Tetragonal Sr4HfZrTi2O12 from first principles

Sr4HfZrTi2O12 was built from Sr2HfTiO6 (P4/mmm; itself made from SrTiO3 by substitution) by replacing 50% of the Hf by Zr in an ordered pattern.

GPAW relaxed the cell in PBE, with GPAW's PBE PAW data sets, plane waves to 800 eV, Gaussian smearing of 0.02 eV. That geometry also served for the hybrid PBE0 (VASP). A copy was also relaxed with the machine-learned potential MACE-MPA-0.

Computing times, on virtual CPUs of a shared server
Method | k-points | One run
PBE (GPAW) | 4×4×4 | 3.2 min on 8 CPUs
LAK (VASP) | 4×4×4 | not given
PBE0 (VASP) | 2×2×2 | not given
MACE-MPA-0 | n/a | 1 s on 1 CPU
One run is the wall time to compute the 20-atom cell from scratch, at fixed geometry with those k-points, plus any analysis of its bands, orbitals and charges, which differs between methods.

A machine-learned potential finds that this structure, once disturbed, distorts and gains at least 18 meV per atom.

The crystal is tetragonal (I4/mmm). Its primitive cell in extended XYZ format, in Å:
20
Lattice="5.7166 0 4.077 0 5.7166 4.077 0 -5.7166 4.077" pbc="T T T"
O 1.469 -1.469 6.115
O 1.471 4.246 6.115
O 0 0 0.001
O 0 0 4.076
O 4.246 -1.471 6.115
O 4.247 4.247 6.115
O 4.247 -4.247 6.115
O 4.246 1.471 6.115
O 2.858 -2.858 4.077
O 2.858 2.858 4.077
O 1.471 -4.246 6.115
O 1.469 1.469 6.115
Ti 2.858 -2.858 6.115
Ti 2.858 2.858 6.115
Sr 0 -2.858 4.077
Sr 0 2.858 4.077
Sr 2.858 0 8.154
Sr 2.858 0 4.077
Zr 0 0 2.038
Hf 0 0 6.115

Method | Band gap (eV) | Formation energy (eV/atom) | Volume per atom (Å³) | Harmonic-mean electron mass (m_e)
PBE | 2.39 | −3.184 | 13.32 | 0.657
PBE0 | 4.56 | n/a | n/a | n/a
MACE-MPA-0 | n/a | −3.351 | 13.35 | n/a

In PBE the gap is indirect; the valence edge is mainly O p; the conduction edge is mainly Ti d.

At 0 K, MACE-MPA-0 finds it unstable, with imaginary vibration at the zone centre (down to 252i cm⁻¹).